Relaxed structures: SnGe7

One point defect at a time was put into SnGe7: Sn-on-Ge antisite (site 1 of 7); Sn-on-Ge antisite (site 3 of 7); H interstitial. The perfect cell has 32 atoms. Its lattice was held, and the atoms relaxed.

SnGe7 (Pmm2), relaxed in PBE (GPAW):
{"group": "Pmm2", "cell": {"a": 4.147, "b": 13.637, "c": 7.184}, "sites": [["Ge", "2g", 0, 0.1606, 0.8182], ["Ge", "2g", 0, 0.3457, 0.83], ["Ge", "2g", 0, 0.407, 0.1641], ["Ge", "2h", 0.5, 0.0943, 0.6637], ["Ge", "2h", 0.5, 0.1692, 0.3488], ["Ge", "2h", 0.5, 0.3523, 0.3374], ["Ge", "2h", 0.5, 0.4084, 0.6703], ["Sn", "2g", 0, 0.1025, 0.1675]]}

A neutral Sn-on-Ge antisite (site 1 of 7) in SnGe7 (Pmm2), 32-atom cell, relaxed in PBE (GPAW):
32
Lattice="-8.2948 0 0 4.1474 0 7.1836 0 13.637 0" pbc="T T T"
Ge -6.206 4.676 1.215
Ge -2.089 4.676 1.215
Ge -6.139 8.978 1.176
Ge -2.156 8.978 1.176
Ge -6.213 2.163 1.303
Ge -2.082 2.163 1.303
Ge -6.206 11.481 1.295
Ge -2.088 11.481 1.295
Ge -4.147 1.288 2.427
Ge 0 1.281 2.42
Ge 0 5.437 2.366
Ge -4.147 5.566 2.363
Ge -4.147 8.067 2.361
Sn 0 8.058 2.357
Ge 0 12.343 2.421
Ge -4.147 12.37 2.426
Ge -4.147 2.339 4.674
Ge 0 2.28 4.694
Ge -4.147 11.313 4.67
Ge 0 11.358 4.701
Ge -4.147 4.833 4.763
Ge 0 4.768 4.774
Ge -4.147 8.82 4.762
Ge 0 8.878 4.845
Sn -2.09 1.404 5.974
Sn 2.09 1.404 5.974
Ge -2.066 5.549 6.011
Ge 2.066 5.549 6.011
Ge -2.062 8.088 6.013
Ge 2.062 8.088 6.013
Sn -2.091 12.259 5.971
Sn 2.091 12.259 5.971

A neutral Sn-on-Ge antisite (site 3 of 7) in SnGe7 (Pmm2), 32-atom cell, relaxed in PBE (GPAW):
32
Lattice="-8.2948 0 0 4.1474 0 7.1836 0 13.637 0" pbc="T T T"
Ge -2.074 4.714 1.225
Ge -6.221 4.842 1.21
Ge -6.221 8.929 1.223
Ge -2.074 8.923 1.212
Sn -6.221 2.199 1.303
Ge -2.074 2.186 1.311
Ge -2.074 11.431 1.299
Ge -6.221 11.458 1.317
Ge -4.136 5.606 2.37
Ge -0.012 5.606 2.37
Ge -4.139 8.094 2.374
Ge -0.008 8.094 2.374
Ge -4.13 12.317 2.432
Ge -0.018 12.317 2.432
Ge -4.07 1.229 2.454
Ge -0.077 1.229 2.454
Ge -4.146 2.308 4.669
Ge -0.002 2.308 4.669
Ge -4.158 11.314 4.694
Ge 0.011 11.314 4.694
Ge -4.144 4.806 4.751
Ge -0.003 4.806 4.751
Ge -4.155 8.831 4.768
Ge 0.007 8.831 4.768
Sn -2.074 1.345 5.885
Sn 2.074 1.406 5.978
Ge 2.074 5.534 6.002
Ge -2.074 5.586 5.983
Ge -2.074 8.11 5.997
Ge 2.074 8.067 6.006
Sn -2.074 12.203 5.975
Sn 2.074 12.251 5.984

A neutral H interstitial in SnGe7 (Pmm2), 32-atom cell, relaxed in PBE (GPAW):
33
Lattice="-8.2948 0 0 4.1474 0 7.1836 0 13.637 0" pbc="T T T"
Ge -5.861 11.311 1.09
Ge -6.261 4.717 1.248
Ge -6.229 8.849 1.234
Ge -2.142 2.236 1.32
Ge -2.12 4.749 1.252
Ge -2.125 8.916 1.256
Ge -2.215 11.433 1.326
Ge -6.284 2.184 1.357
H -7.355 12.034 1.534
Ge -4.191 1.329 2.445
Ge -4.193 5.55 2.415
Ge -0.038 5.582 2.396
Ge -4.174 8.038 2.414
Ge -0.04 8.087 2.397
Ge -0.098 1.391 2.478
Ge -4.176 12.396 2.524
Ge -0.344 12.494 2.567
Ge -4.181 2.312 4.714
Ge -0.059 2.359 4.748
Ge 0.125 11.293 4.653
Ge -4.182 4.806 4.803
Ge -0.028 4.848 4.795
Ge -4.191 8.82 4.796
Ge -0.038 8.81 4.793
Ge -4.137 11.315 4.759
Sn -1.974 12.267 5.849
Sn -2.12 1.42 6.026
Sn 2.03 1.442 5.999
Ge -2.11 5.544 6.03
Ge 2.04 5.567 6.042
Ge -2.119 8.066 6.02
Ge 2.035 8.093 6.04
Sn 2.099 12.288 6.034
